Relaxed structures: SiSn

Films of SiSn with (0001) faces were cut to different thicknesses. Hydrogen caps every broken bond. The in-plane lattice was held at the bulk's, and all atoms relaxed.

The (0001) surface of SiSn (P-6m2), 7.0 Å film, hydrogen-capped, relaxed in r2SCAN (VASP):
6
Lattice="4.2314 0 0 -2.1157 3.6645 0 0 0 20.6366" pbc="T T F"
H 2.116 1.221 6.553
Sn 2.116 1.221 8.273
Si 0 2.443 9.135
Si 0 2.443 11.502
Sn 2.116 1.221 12.363
H 2.116 1.221 14.084

The (0001) surface of SiSn (P-6m2), 7.0 Å film, hydrogen-capped, relaxed in PBEsol (Quantum ESPRESSO):
6
Lattice="4.2169 0 0 -2.1085 3.652 0 0 0 20.6366" pbc="T T F"
H 2.108 1.217 6.552
Sn 2.108 1.217 8.28
Si 0 2.435 9.137
Si 0 2.435 11.499
Sn 2.108 1.217 12.356
H 2.108 1.217 14.085

The (0001) surface of SiSn (P-6m2), 13.9 Å film, hydrogen-capped, relaxed in r2SCAN (VASP):
10
Lattice="4.2314 0 0 -2.1157 3.6645 0 0 0 27.5999" pbc="T T F"
H 2.116 1.221 6.535
Sn 2.116 1.221 8.257
Si 0 2.443 9.119
Si 0 2.443 11.488
Sn 2.116 1.221 12.382
Sn 2.116 1.221 15.217
Si 0 2.443 16.112
Si 0 2.443 18.481
Sn 2.116 1.221 19.343
H 2.116 1.221 21.065

The (0001) surface of SiSn (P-6m2), 13.9 Å film, hydrogen-capped, relaxed in PBEsol (Quantum ESPRESSO):
10
Lattice="4.2169 0 0 -2.1085 3.652 0 0 0 27.5999" pbc="T T F"
H 2.108 1.217 6.552
Sn 2.108 1.217 8.281
Si 0 2.435 9.138
Si 0 2.435 11.502
Sn 2.108 1.217 12.39
Sn 2.108 1.217 15.21
Si 0 2.435 16.098
Si 0 2.435 18.462
Sn 2.108 1.217 19.319
H 2.108 1.217 21.048

The (0001) surface of SiSn (P-6m2), 20.9 Å film, hydrogen-capped, relaxed in r2SCAN (VASP):
14
Lattice="4.2314 0 0 -2.1157 3.6645 0 0 0 34.5632" pbc="T T F"
H 2.116 1.221 6.521
Sn 2.116 1.221 8.243
Si 0 2.443 9.104
Si 0 2.443 11.473
Sn 2.116 1.221 12.367
Sn 2.116 1.221 15.204
Si 0 2.443 16.097
Si 0 2.443 18.466
Sn 2.116 1.221 19.359
Sn 2.116 1.221 22.196
Si 0 2.443 23.09
Si 0 2.443 25.459
Sn 2.116 1.221 26.32
H 2.116 1.221 28.042

The (0001) surface of SiSn (P-6m2), 20.9 Å film, hydrogen-capped, relaxed in PBEsol (Quantum ESPRESSO):
14
Lattice="4.2169 0 0 -2.1085 3.652 0 0 0 34.5632" pbc="T T F"
H 2.108 1.217 6.557
Sn 2.108 1.217 8.287
Si 0 2.435 9.143
Si 0 2.435 11.507
Sn 2.108 1.217 12.395
Sn 2.108 1.217 15.215
Si 0 2.435 16.1
Si 0 2.435 18.464
Sn 2.108 1.217 19.348
Sn 2.108 1.217 22.169
Si 0 2.435 23.056
Si 0 2.435 25.42
Sn 2.108 1.217 26.277
H 2.108 1.217 28.006
